Triclinic Au3Te6BrCl2 from first principles

Au3Te6BrCl2 was built from AuTe2Cl (Cm) by replacing 33.3% of the Cl by Br in an ordered pattern.

How was it computed?
Our DFT code relaxed the cell in rVV10, with our DFT code's soft PAW datasets, plane waves to 420 eV, Gaussian smearing of 0.02 eV. A copy was also relaxed with r2SCAN+D3(BJ) (our DFT code).

Computing times, on virtual CPUs of a shared AMD EPYC server
Method | k-points | One run
rVV10 (our DFT code) | 5×4×4 | 2.6 min on 1 CPU
r2SCAN+D3(BJ) (our DFT code) | 5×4×4 | 60 s on 2 CPUs
HSE06+D3(BJ) (VASP) | 3×2×2 | not given
revPBE0+SOC (our DFT code) | 3×2×2 | 4 min on 6 CPUs
One run is the wall time to compute the 12-atom cell from scratch, at fixed geometry with those k-points, plus any analysis of its bands, orbitals and charges, which differs between methods.

The formation energy's elemental references include the Br2 molecule. The geometry comes from the rVV10 functional, which tends to make lattice constants too large, by up to about 3%.

Where are the atoms?
data_Au3Te6BrCl2
_symmetry_space_group_name_H-M 'P1'
_symmetry_Int_Tables_number 1
_cell_length_a 6.342
_cell_length_b 7.049
_cell_length_c 8.833
_cell_angle_alpha 72.4
_cell_angle_beta 73.69
_cell_angle_gamma 82.02
loop_
_atom_site_label
_atom_site_fract_x
_atom_site_fract_y
_atom_site_fract_z
Br1 0.705 0.2093 0.2629
Cl1 0.3571 0.533 0.939
Cl2 0.0318 0.8691 0.604
Te1 0.3341 0.2874 0.5395
Te2 0.0105 0.6178 0.2022
Te3 0.6757 0.947 0.8643
Te4 0.9844 0.3826 0.8038
Te5 0.6571 0.7156 0.4688
Te6 0.3253 0.0456 0.1299
Au1 0.0005 0.9981 0.9976
Au2 0.6636 0.3339 0.6695
Au3 0.3334 0.6691 0.3356

What does the calculation predict?
Formation energy (eV/atom): rVV10 gives −0.303, r2SCAN+D3(BJ) gives −0.309
Volume per atom (Å³): rVV10 gives 30.05, r2SCAN+D3(BJ) gives 28.76
Bulk modulus (GPa): rVV10 gives 35, r2SCAN+D3(BJ) gives 37
Shear modulus (GPa): rVV10 gives 10, r2SCAN+D3(BJ) gives 12

It has no band gap in rVV10.

What is known of its stability?
At 0 K, rVV10 finds no imaginary vibration at the zone centre.